Relaxed structures: BaSrCd4Si4

Biaxial strain was applied to BaSrCd4Si4 in the (001) plane. Positive strain is tensile. Indices refer to the conventional cell of the ordered crystal (Cm). The atoms and the rest of the lattice relaxed, so that the only stress is the imposed one.

BaSrCd4Si4 (Cm), +1% biaxial strain in the (001) plane, relaxed in PBEsol (Quantum ESPRESSO):
{"group": "Cm", "cell": {"a": 12.303, "b": 4.582, "c": 8.884, "beta": 113.51}, "sites": [["Ba", "2a", 0.4973, 0.5, 0.9911], ["Cd", "2a", 0.1139, 0.5, 0.3268], ["Cd", "2a", 0.2472, 0, 0.8665], ["Cd", "2a", 0.25, 0.5, 0.123], ["Cd", "2a", 0.2555, 0, 0.3733], ["Si", "2a", 0.1076, 0.5, 0.7908], ["Si", "2a", 0.2614, 0.5, 0.6459], ["Si", "2a", 0.3853, 0, 0.1925], ["Si", "2a", 0.3896, 0, 0.6898], ["Sr", "2a", 0.4922, 0.5, 0.5003]]}

BaSrCd4Si4 (Cm), +2% biaxial strain in the (001) plane, relaxed in PBEsol (Quantum ESPRESSO):
{"group": "Cm", "cell": {"a": 12.425, "b": 4.627, "c": 8.847, "beta": 113.69}, "sites": [["Ba", "2a", 0.0026, 0, 0.0087], ["Cd", "2a", 0.2455, 0.5, 0.6269], ["Cd", "2a", 0.2502, 0, 0.8773], ["Cd", "2a", 0.2523, 0.5, 0.1342], ["Cd", "2a", 0.3862, 0, 0.6732], ["Si", "2a", 0.1095, 0.5, 0.3095], ["Si", "2a", 0.1147, 0.5, 0.8067], ["Si", "2a", 0.238, 0, 0.3532], ["Si", "2a", 0.3922, 0, 0.2101], ["Sr", "2a", 0.0088, 0, 0.5003]]}

BaSrCd4Si4 (Cm), +3% biaxial strain in the (001) plane, relaxed in PBEsol (Quantum ESPRESSO):
{"group": "Cm", "cell": {"a": 12.547, "b": 4.672, "c": 8.812, "beta": 113.87}, "sites": [["Ba", "2a", 0.0025, 0, 0.0084], ["Cd", "2a", 0.2463, 0.5, 0.6272], ["Cd", "2a", 0.2505, 0, 0.8777], ["Cd", "2a", 0.2517, 0.5, 0.1348], ["Cd", "2a", 0.3863, 0, 0.6731], ["Si", "2a", 0.1087, 0.5, 0.3089], ["Si", "2a", 0.1147, 0.5, 0.8057], ["Si", "2a", 0.2374, 0, 0.3523], ["Si", "2a", 0.3922, 0, 0.211], ["Sr", "2a", 0.0097, 0, 0.5009]]}

BaSrCd4Si4 (Cm), +3% biaxial strain in the (001) plane, other dimensions held, relaxed in PBEsol (Quantum ESPRESSO):
{"group": "Cm", "cell": {"a": 12.547, "b": 4.672, "c": 8.962, "beta": 113.89}, "sites": [["Ba", "2a", 0.497, 0.5, 0.9907], ["Cd", "2a", 0.1144, 0.5, 0.3267], ["Cd", "2a", 0.2482, 0, 0.8663], ["Cd", "2a", 0.2498, 0.5, 0.1227], ["Cd", "2a", 0.255, 0, 0.3727], ["Si", "2a", 0.1076, 0.5, 0.7907], ["Si", "2a", 0.2611, 0.5, 0.6471], ["Si", "2a", 0.3853, 0, 0.1935], ["Si", "2a", 0.39, 0, 0.6897], ["Sr", "2a", 0.4916, 0.5, 0.4999]]}
